Relaxed structures: TiSnSe4

In TiSnSe4, one Sn atom in 4 was replaced by Ga, Sb or Bi. All runs used one cell of 24 atoms, in which the atoms and the lattice relaxed.

Ga substituting for Sn in TiSnSe4 (P2/m), 1 in 4, relaxed in PBE+D3(BJ) (GPAW):
{"group": "C2/m", "cell": {"a": 11.521, "b": 14.501, "c": 8.61, "beta": 130.57}, "sites": [["Ga", "2a", 0, 0, 0], ["Se", "4i", 0.1983, 0, 0.6553], ["Se", "4i", 0.2015, 0.5, 0.6662], ["Se", "8j", 0.038, 0.3742, 0.8069], ["Se", "8j", 0.0394, 0.1188, 0.8165], ["Se", "8j", 0.1947, 0.2482, 0.6546], ["Sn", "2b", 0, 0.5, 0], ["Sn", "4g", 0, 0.2481, 0], ["Ti", "8j", 0.2478, 0.124, 0.4903]]}

Sb substituting for Sn in TiSnSe4 (P2/m), 1 in 4, relaxed in PBE+D3(BJ) (GPAW):
{"group": "C2/m", "cell": {"a": 11.569, "b": 14.621, "c": 8.772, "beta": 131.18}, "sites": [["Sb", "2a", 0, 0, 0], ["Se", "4i", 0.1949, 0.5, 0.6498], ["Se", "4i", 0.1949, 0, 0.6526], ["Se", "8j", 0.0392, 0.3745, 0.8121], ["Se", "8j", 0.04, 0.1262, 0.8071], ["Se", "8j", 0.1965, 0.2508, 0.6537], ["Sn", "2b", 0, 0.5, 0], ["Sn", "4g", 0, 0.2495, 0], ["Ti", "8j", 0.2469, 0.1246, 0.4977]]}

Bi substituting for Sn in TiSnSe4 (P2/m), 1 in 4, relaxed in PBE+D3(BJ) (GPAW):
{"group": "C2/m", "cell": {"a": 11.559, "b": 14.722, "c": 8.787, "beta": 130.95}, "sites": [["Bi", "2a", 0, 0, 0], ["Se", "4i", 0.0414, 0.5, 0.3486], ["Se", "4i", 0.0512, 0, 0.3667], ["Se", "8j", 0.044, 0.2481, 0.3445], ["Se", "8j", 0.2244, 0.3743, 0.1862], ["Se", "8j", 0.2397, 0.1314, 0.1989], ["Sn", "2b", 0, 0.5, 0], ["Sn", "4g", 0, 0.2496, 0], ["Ti", "8j", 0.2484, 0.3767, 0.5048]]}
